Relaxed structures: CuSbSnS4

In CuSbSnS4, one Sn atom in 4 was replaced by Ti or Pb. All runs used one cell of 28 atoms, in which the atoms and the lattice relaxed.

CuSbSnS4 (Imma), relaxed in r2SCAN+SOC (our DFT code):
{"group": "Imma", "cell": {"a": 7.507, "b": 7.682, "c": 10.593}, "sites": [["Cu", "4e", 0, 0.25, 0.6314], ["S", "8h", 0, 0.0062, 0.7559], ["S", "8i", 0.2416, 0.25, 0.9916], ["Sb", "4c", 0.25, 0.25, 0.25], ["Sn", "4a", 0, 0, 0]]}

CuSbSnS4 (Imma), relaxed in HSE12s+SOC (our DFT code):
{"group": "Imma", "cell": {"a": 7.6, "b": 7.626, "c": 10.659}, "sites": [["Cu", "4e", 0, 0.25, 0.6342], ["S", "8h", 0, 0.0021, 0.7625], ["S", "8i", 0.2337, 0.25, 0.994], ["Sb", "4c", 0.25, 0.25, 0.25], ["Sn", "4a", 0, 0, 0]]}

CuSbSnS4 (Imma), relaxed in LDA (SIESTA):
{"group": "Imma", "cell": {"a": 7.424, "b": 7.645, "c": 10.509}, "sites": [["Cu", "4e", 0, 0.25, 0.6294], ["S", "8h", 0, 0.0074, 0.7525], ["S", "8i", 0.2448, 0.25, 0.9913], ["Sb", "4c", 0.25, 0.25, 0.25], ["Sn", "4a", 0, 0, 0]]}

Ti substituting for Sn in CuSbSnS4 (Imma), 1 in 4, relaxed in r2SCAN (our DFT code):
{"group": "P2/m", "cell": {"a": 7.558, "b": 7.445, "c": 10.629, "beta": 90.62}, "sites": [["Cu", "2m", 0.2563, 0, 0.6311], ["Cu", "2n", 0.2505, 0.5, 0.8762], ["S", "2m", 0.0095, 0, 0.7542], ["S", "2m", 0.4902, 0, 0.7714], ["S", "2n", 0.0051, 0.5, 0.7454], ["S", "2n", 0.4912, 0.5, 0.7451], ["S", "4o", 0.2502, 0.2572, 0.5067], ["S", "4o", 0.2647, 0.2359, 0.9966], ["Sb", "4o", 0.2527, 0.2485, 0.2456], ["Sn", "1a", 0, 0, 0], ["Sn", "1f", 0, 0.5, 0.5], ["Sn", "1h", 0.5, 0.5, 0.5], ["Ti", "1d", 0.5, 0, 0]]}

Ti substituting for Sn in CuSbSnS4 (Imma), 1 in 4, relaxed in PBEsol (our DFT code):
{"group": "P2/m", "cell": {"a": 7.514, "b": 7.365, "c": 10.53, "beta": 90.8}, "sites": [["Cu", "2m", 0.2577, 0, 0.6298], ["Cu", "2n", 0.2521, 0.5, 0.8787], ["S", "2m", 0.01, 0, 0.7498], ["S", "2m", 0.4894, 0, 0.7706], ["S", "2n", 0.0073, 0.5, 0.7479], ["S", "2n", 0.4899, 0.5, 0.7472], ["S", "4o", 0.2505, 0.2542, 0.5062], ["S", "4o", 0.268, 0.2364, 0.9953], ["Sb", "4o", 0.252, 0.2485, 0.2459], ["Sn", "1a", 0, 0, 0], ["Sn", "1f", 0, 0.5, 0.5], ["Sn", "1h", 0.5, 0.5, 0.5], ["Ti", "1d", 0.5, 0, 0]]}

Ti substituting for Sn in CuSbSnS4 (Imma), 1 in 4, relaxed in r2SCAN+SOC (our DFT code):
{"group": "P2/m", "cell": {"a": 7.56, "b": 7.441, "c": 10.63, "beta": 90.6}, "sites": [["Cu", "2m", 0.2564, 0, 0.6313], ["Cu", "2n", 0.2505, 0.5, 0.8761], ["S", "2m", 0.0098, 0, 0.7545], ["S", "2m", 0.4898, 0, 0.7716], ["S", "2n", 0.005, 0.5, 0.7454], ["S", "2n", 0.4912, 0.5, 0.7451], ["S", "4o", 0.2502, 0.2574, 0.507], ["S", "4o", 0.2646, 0.2359, 0.9968], ["Sb", "4o", 0.2527, 0.2485, 0.2456], ["Sn", "1a", 0, 0, 0], ["Sn", "1f", 0, 0.5, 0.5], ["Sn", "1h", 0.5, 0.5, 0.5], ["Ti", "1d", 0.5, 0, 0]]}

Ti substituting for Sn in CuSbSnS4 (Imma), 1 in 4, relaxed in HSE12s+SOC (our DFT code):
{"group": "P2/m", "cell": {"a": 7.505, "b": 7.537, "c": 10.709, "beta": 90.15}, "sites": [["Cu", "2m", 0.2566, 0, 0.6353], ["Cu", "2n", 0.2465, 0.5, 0.8736], ["S", "2m", 0.0095, 0, 0.7682], ["S", "2m", 0.4892, 0, 0.7796], ["S", "2n", 0.0042, 0.5, 0.2583], ["S", "2n", 0.4965, 0.5, 0.7413], ["S", "4o", 0.2498, 0.2669, 0.5088], ["S", "4o", 0.2605, 0.2321, 0.0013], ["Sb", "4o", 0.2551, 0.2493, 0.2445], ["Sn", "1a", 0, 0, 0], ["Sn", "1f", 0, 0.5, 0.5], ["Sn", "1h", 0.5, 0.5, 0.5], ["Ti", "1d", 0.5, 0, 0]]}

Ti substituting for Sn in CuSbSnS4 (Imma), 1 in 4, relaxed in HSE06 (our DFT code):
{"group": "P2/m", "cell": {"a": 7.524, "b": 7.521, "c": 10.681, "beta": 90.25}, "sites": [["Cu", "2m", 0.2566, 0, 0.6351], ["Cu", "2n", 0.2471, 0.5, 0.8737], ["S", "2m", 0.0098, 0, 0.7655], ["S", "2m", 0.4896, 0, 0.7778], ["S", "2n", 0.0019, 0.5, 0.2575], ["S", "2n", 0.4949, 0.5, 0.7422], ["S", "4o", 0.2498, 0.264, 0.5084], ["S", "4o", 0.2609, 0.2332, 0.9995], ["Sb", "4o", 0.2547, 0.2492, 0.2449], ["Sn", "1a", 0, 0, 0], ["Sn", "1f", 0, 0.5, 0.5], ["Sn", "1h", 0.5, 0.5, 0.5], ["Ti", "1d", 0.5, 0, 0]]}

Ti substituting for Sn in CuSbSnS4 (Imma), 1 in 4, relaxed in LDA (SIESTA):
{"group": "P2/m", "cell": {"a": 7.502, "b": 7.361, "c": 10.536, "beta": 90.72}, "sites": [["Cu", "2m", 0.2585, 0, 0.6293], ["Cu", "2n", 0.2506, 0.5, 0.88], ["S", "2m", 0.01, 0, 0.7492], ["S", "2m", 0.487, 0, 0.772], ["S", "2n", 0.0072, 0.5, 0.7481], ["S", "2n", 0.4875, 0.5, 0.7469], ["S", "4o", 0.2507, 0.2534, 0.5052], ["S", "4o", 0.2698, 0.2355, 0.9942], ["Sb", "4o", 0.2533, 0.2483, 0.2453], ["Sn", "1a", 0, 0, 0], ["Sn", "1f", 0, 0.5, 0.5], ["Sn", "1h", 0.5, 0.5, 0.5], ["Ti", "1d", 0.5, 0, 0]]}

Pb substituting for Sn in CuSbSnS4 (Imma), 1 in 4, relaxed in r2SCAN (our DFT code):
{"group": "P2/m", "cell": {"a": 7.708, "b": 7.492, "c": 10.678, "beta": 90.84}, "sites": [["Cu", "2m", 0.2439, 0, 0.3788], ["Cu", "2n", 0.2343, 0.5, 0.1336], ["Pb", "1d", 0.5, 0, 0], ["S", "2m", 0.0008, 0, 0.2475], ["S", "2m", 0.4976, 0, 0.2684], ["S", "2n", 0.0006, 0.5, 0.7398], ["S", "2n", 0.4857, 0.5, 0.2562], ["S", "4o", 0.2273, 0.2548, 0.0034], ["S", "4o", 0.2479, 0.2604, 0.4961], ["Sb", "4o", 0.2559, 0.2481, 0.7513], ["Sn", "1a", 0, 0, 0], ["Sn", "1f", 0, 0.5, 0.5], ["Sn", "1h", 0.5, 0.5, 0.5]]}

Pb substituting for Sn in CuSbSnS4 (Imma), 1 in 4, relaxed in PBEsol (our DFT code):
{"group": "P2/m", "cell": {"a": 7.647, "b": 7.434, "c": 10.583, "beta": 90.9}, "sites": [["Cu", "2m", 0.2433, 0, 0.3785], ["Cu", "2n", 0.2353, 0.5, 0.1331], ["Pb", "1d", 0.5, 0, 0], ["S", "2m", 0.0022, 0, 0.2491], ["S", "2m", 0.4944, 0, 0.2677], ["S", "2n", 0.0008, 0.5, 0.7426], ["S", "2n", 0.4856, 0.5, 0.2537], ["S", "4o", 0.2294, 0.2564, 0.0042], ["S", "4o", 0.248, 0.258, 0.4951], ["Sb", "4o", 0.2561, 0.2483, 0.7511], ["Sn", "1a", 0, 0, 0], ["Sn", "1f", 0, 0.5, 0.5], ["Sn", "1h", 0.5, 0.5, 0.5]]}

Pb substituting for Sn in CuSbSnS4 (Imma), 1 in 4, relaxed in r2SCAN+SOC (our DFT code):
{"group": "P2/m", "cell": {"a": 7.708, "b": 7.489, "c": 10.672, "beta": 90.94}, "sites": [["Cu", "2m", 0.2435, 0, 0.3787], ["Cu", "2n", 0.2339, 0.5, 0.1339], ["Pb", "1d", 0.5, 0, 0], ["S", "2m", 0.0003, 0, 0.2475], ["S", "2m", 0.4965, 0, 0.268], ["S", "2n", 0.0011, 0.5, 0.7398], ["S", "2n", 0.485, 0.5, 0.2565], ["S", "4o", 0.2276, 0.2544, 0.0041], ["S", "4o", 0.2479, 0.2603, 0.4962], ["Sb", "4o", 0.2565, 0.248, 0.7514], ["Sn", "1a", 0, 0, 0], ["Sn", "1f", 0, 0.5, 0.5], ["Sn", "1h", 0.5, 0.5, 0.5]]}

Pb substituting for Sn in CuSbSnS4 (Imma), 1 in 4, relaxed in HSE12s+SOC (our DFT code):
{"group": "P2/m", "cell": {"a": 7.693, "b": 7.499, "c": 10.738, "beta": 90.6}, "sites": [["Cu", "2m", 0.2467, 0, 0.3779], ["Cu", "2n", 0.2355, 0.5, 0.1337], ["Pb", "1d", 0.5, 0, 0], ["S", "2m", 0.0037, 0, 0.7561], ["S", "2m", 0.4915, 0, 0.733], ["S", "2n", 0.0009, 0.5, 0.2663], ["S", "2n", 0.4891, 0.5, 0.2635], ["S", "4o", 0.2241, 0.2495, 0], ["S", "4o", 0.2492, 0.2658, 0.4996], ["Sb", "4o", 0.2532, 0.2481, 0.7509], ["Sn", "1a", 0, 0, 0], ["Sn", "1f", 0, 0.5, 0.5], ["Sn", "1h", 0.5, 0.5, 0.5]]}

Pb substituting for Sn in CuSbSnS4 (Imma), 1 in 4, relaxed in HSE06 (our DFT code):
{"group": "P2/m", "cell": {"a": 7.707, "b": 7.49, "c": 10.72, "beta": 90.75}, "sites": [["Cu", "2m", 0.245, 0, 0.3782], ["Cu", "2n", 0.2342, 0.5, 0.1339], ["Pb", "1d", 0.5, 0, 0], ["S", "2m", 0.0027, 0, 0.7554], ["S", "2m", 0.4957, 0, 0.7325], ["S", "2n", 0.0005, 0.5, 0.7356], ["S", "2n", 0.4878, 0.5, 0.2609], ["S", "4o", 0.2246, 0.251, 0.0007], ["S", "4o", 0.2486, 0.2641, 0.4986], ["Sb", "4o", 0.2547, 0.248, 0.7511], ["Sn", "1a", 0, 0, 0], ["Sn", "1f", 0, 0.5, 0.5], ["Sn", "1h", 0.5, 0.5, 0.5]]}

Pb substituting for Sn in CuSbSnS4 (Imma), 1 in 4, relaxed in LDA (SIESTA):
{"group": "P2/m", "cell": {"a": 7.651, "b": 7.434, "c": 10.582, "beta": 90.92}, "sites": [["Cu", "2m", 0.2434, 0, 0.3786], ["Cu", "2n", 0.2358, 0.5, 0.1333], ["Pb", "1d", 0.5, 0, 0], ["S", "2m", 0.0032, 0, 0.249], ["S", "2m", 0.4928, 0, 0.2661], ["S", "2n", 0.0004, 0.5, 0.743], ["S", "2n", 0.4859, 0.5, 0.2534], ["S", "4o", 0.2309, 0.2558, 0.005], ["S", "4o", 0.2481, 0.2577, 0.4946], ["Sb", "4o", 0.2558, 0.2484, 0.7508], ["Sn", "1a", 0, 0, 0], ["Sn", "1f", 0, 0.5, 0.5], ["Sn", "1h", 0.5, 0.5, 0.5]]}
